Relaxed structures: In2BiTe3

The outermost plane of In on both faces of a (10-10) film of In2BiTe3 was replaced by Sc, Ga or Y. The film has 12 atoms in its cell. They relaxed, at the in-plane lattice that an earlier step gave it.

A (10-10) film of In2BiTe3, about 8 Å thick ({211} on the underlying cubic axes), relaxed in PBEsol (GPAW):
12
Lattice="4.4136 0 0 0 10.93 0 0 0 19.3879" pbc="T T F"
In 0 7.136 6.594
Te 0 2.125 6.667
Bi 2.207 0.406 7.718
Te 2.207 5.447 7.825
Te 0 9.154 8.981
In 0 3.683 9.192
In 2.207 7.248 10.196
Te 2.207 1.776 10.407
Te 0 5.483 11.563
Bi 0 10.524 11.67
Te 2.207 8.805 12.721
In 2.207 3.794 12.794

A (10-10) film of In2BiTe3, about 8 Å thick ({211} on the underlying cubic axes), with Sc for the outermost In, relaxed in PBEsol (GPAW):
12
Lattice="4.4136 0 0 0 10.93 0 0 0 19.201" pbc="T T F"
Te 0 10.178 6.606
Te 2.207 6.289 6.69
Sc 0 7.572 7.74
Bi 2.207 9.954 8.616
Te 2.207 2.594 8.672
In 0 4.644 8.831
In 2.207 6.286 10.37
Te 0 8.336 10.529
Bi 0 0.976 10.585
Sc 2.207 3.358 11.461
Te 0 4.641 12.511
Te 2.207 0.752 12.595

A (10-10) film of In2BiTe3, about 8 Å thick ({211} on the underlying cubic axes), with Ga for the outermost In, relaxed in PBEsol (GPAW):
12
Lattice="4.4136 0 0 0 10.93 0 0 0 19.201" pbc="T T F"
Te 0 2.101 6.543
Ga 0 7.074 6.864
Bi 2.207 0.41 7.606
Te 2.207 5.449 7.672
Te 0 9.139 8.893
In 0 3.695 9.079
In 2.207 7.236 10.122
Te 2.207 1.791 10.308
Te 0 5.481 11.529
Bi 0 10.52 11.595
Ga 2.207 3.856 12.337
Te 2.207 8.829 12.658

A (10-10) film of In2BiTe3, about 8 Å thick ({211} on the underlying cubic axes), with Y for the outermost In, relaxed in PBEsol (GPAW):
12
Lattice="4.4136 0 0 0 10.93 0 0 0 19.201" pbc="T T F"
Te 2.207 5.903 6.533
Te 0 10.38 6.467
Y 0 7.542 7.471
Bi 2.207 10.006 8.456
Te 2.207 2.525 8.801
In 0 4.577 8.852
In 2.207 6.353 10.349
Te 0 8.405 10.4
Bi 0 0.924 10.745
Y 2.207 3.388 11.73
Te 2.207 0.55 12.734
Te 0 5.027 12.668
